La2MnTi3O10 (I-4m2)

This crystal was built from La2NiTi3O10 (I-4m2) by replacing Ni by Mn.

How was it computed?
We optimised the atoms and lattice with plane-wave PBEsol in VASP, keeping the symmetry. For comparison we relaxed it with the machine-learned potential SevenNet-0.

Computing times, on virtual CPUs of a shared server
Method | k-points | One run
PBEsol (VASP) | 8×8×8 | 5.8 min on 16 CPUs
SevenNet-0 | n/a | under 1 s on 1 CPU
One run is the wall time to compute the 16-atom cell from scratch, at fixed geometry with those k-points, plus any analysis of its bands, orbitals and charges, which differs between methods.

A machine-learned potential finds that this structure, once disturbed, distorts and gains at least 6 meV per atom. The formation energy's elemental references include antiferromagnetic fcc Mn. The spins were started parallel, and another order may lie lower.

Where are the atoms?
The crystal is tetragonal, I-4m2 (No. 119), with a = 3.823 Å, c = 26.880 Å. Its sites are O 4e (0, 0, 0.0716), 4e (0, 0, 0.2217), 4f (0, 1/2, 0.1411), 4f (1/2, 0, 0.1383), 4f (0, 1/2, 0.0008); Ti 4e (0, 0, 0.1550), 2a (0, 0, 0); Mn 2c (0, 1/2, 1/4); La 4e (0, 0, 0.4206). Ti has 6 O at 1.79 to 2.24 Å; Mn has 4 O at 2.06 Å.

What does the calculation predict?
Property | PBEsol | SevenNet-0
Band gap (eV) | 0.38 | n/a
Formation energy (eV/atom) | −3.123 | n/a
Spin moment per atom (μB) | 0.31 | n/a
Volume per atom (Å³) | 12.28 | 12.94
Bulk modulus (GPa) | n/a | 131
Harmonic-mean electron mass (m_e) | 0.579 | n/a

In PBEsol the conduction edge is mainly Ti d.

What is known of its stability?
At 0 K, SevenNet-0 finds it unstable, with imaginary vibration in a supercell of 64 atoms (down to 186i cm⁻¹).